MnRuIr4 (P2/m)

MnRuIr4 was built from MnIr5 (P2/m) by replacing 20% of the Ir by Ru in an ordered pattern.

We optimised the atoms and lattice with plane-wave PBEsol in GPAW, keeping the symmetry. We then ran r2SCAN (VASP) and TASK (VASP) on the result. For comparison we relaxed it with the machine-learned potential PET-OMat-S.

Computing times, on virtual CPUs of a shared Intel Xeon server
Method | k-points | One run
PBEsol (GPAW) | 7×13×5 | 8.5 min on 8 CPUs
r2SCAN (VASP) | 7×13×5 | not given
TASK (VASP) | 7×13×5 | not given
PET-OMat-S | n/a | 1 s on 1 CPU
PBEsol+DMFT (w2dynamics) | 14×8×6 | not given
One run is the wall time to compute the 6-atom cell from scratch, at fixed geometry with those k-points, plus any analysis of its bands, orbitals and charges, which differs between methods. DMFT's k-points and times are for primitive cells, which can have fewer atoms, and one run covers its bands and all the iterations of its loop.

The formation energy's elemental references include antiferromagnetic fcc Mn. TASK is a meta-GGA for band gaps, whose exchange depends strongly on the kinetic energy density, with LDA correlation. The density of states is a broadened average over interpolated bands, and can be 20% or more from the value at the Fermi level itself. The spins were started parallel, and another order may lie lower.

The crystal is monoclinic (P2/m). Its primitive cell in fractional coordinates:
a, b, c = 4.623, 2.678, 6.538 Å; α, β, γ = 90°, 90.26°, 90°
Mn 0 0 0
Ru 0.5 0.5 0
Ir 0.3331 0 0.6721
Ir 0.6669 0 0.3279
Ir 0.1626 0.5 0.3209
Ir 0.8374 0.5 0.6791

Formation energy (eV/atom): PBEsol gives −0.056, PET-OMat-S gives −0.065
Spin moment per atom (μB): PBEsol gives 0.23, r2SCAN gives 0.39, TASK gives 0.44
Volume per atom (Å³): PBEsol gives 13.49, PET-OMat-S gives 14.05
Bulk modulus (GPa): PET-OMat-S gives 224
Density of states within 0.4 eV of E_F (states/eV per atom): PBEsol gives 0.94, r2SCAN gives 0.80, TASK gives 0.78

It has no band gap in PBEsol, and the states at the Fermi level are mainly Ir d and Mn d. Dynamical mean-field theory (PBEsol+DMFT in w2dynamics; U = 6 eV and J = 0.76 eV on Mn d; U = 4.7 eV and J = 0.62 eV on Ru d) describes the paramagnet at 600 K. Such results depend on U and J. The paramagnet is a metal whose quasiparticles are damped, so its mass enhancement is rough. It has a mass enhancement of 2.2 and unscreened d moments of up to 1.8 μB.

At 0 K, PET-OMat-S finds no imaginary vibration in a supercell of 48 atoms. Its PBEsol energy of mixing from MnIr5 and MnRu5 in the P2/m structure is −24 meV/atom.